Crystal record: Cd2Zn6S7Se (Cm)

The starting structure is that of ZnS (P6_3mc), with 1/4 of the Zn replaced by Cd and 1/8 of the S replaced by Se in one ordered arrangement.

Method
PBEsol: plane-wave DFT (VASP), gave the structure
mBJ: DFT with a model potential (VASP), at the PBEsol geometry
PET-MAD-S 1.6: machine-learned potential, relaxed for itself

Computing times, on virtual CPUs of a shared server
Method | k-points | One run
PBEsol (VASP) | 6×6×6 | 4.4 min on 6 CPUs
mBJ (VASP) | 6×6×6 | 2.1 min on 16 CPUs
PET-MAD-S 1.6 | n/a | under 1 s on 1 CPU
One run is the wall time to compute the 16-atom cell from scratch, at fixed geometry with those k-points, plus any analysis of its bands, orbitals and charges, which differs between methods.

The formation energy's elemental references include the S8 molecule.

Structure
The crystal is monoclinic (Cm). Its primitive cell in extended XYZ format, in Å:
16
Lattice="0 0 3.8814 0.0002 -6.7225 0 12.844 3.3615 -1.9407" pbc="T T T"
S 2.241 -1.105 1.941
S 5.775 -2.238 0
S 2.228 -4.502 0
S 5.812 1.118 1.941
S 8.845 2.256 0
S 8.862 -1.134 1.941
S 11.967 -2.233 0
Zn 12.778 2.313 0
Zn 12.758 -1.188 1.941
Zn 6.524 -4.468 0
Zn 9.538 1.122 1.941
Zn 6.531 -1.133 1.941
Zn 9.628 -2.241 0
Se 11.965 1.116 1.941
Cd 3.257 -2.25 0
Cd 3.309 -5.598 1.941

Stability
At 0 K, PET-MAD-S 1.6 finds no imaginary vibration in a supercell of 64 atoms.

Properties
Band gap (eV): PBEsol gives 1.41, mBJ gives 2.97
Formation energy (eV/atom): PBEsol gives −0.723, PET-MAD-S 1.6 gives −0.932
Volume per atom (Å³): PBEsol gives 20.95, PET-MAD-S 1.6 gives 21.36
Bulk modulus (GPa): PET-MAD-S 1.6 gives 68
Harmonic-mean electron mass (m_e): PBEsol gives 0.147

In PBEsol the gap is direct; the valence edge is mainly S p and Se p; the conduction edge is mainly S s and Zn s.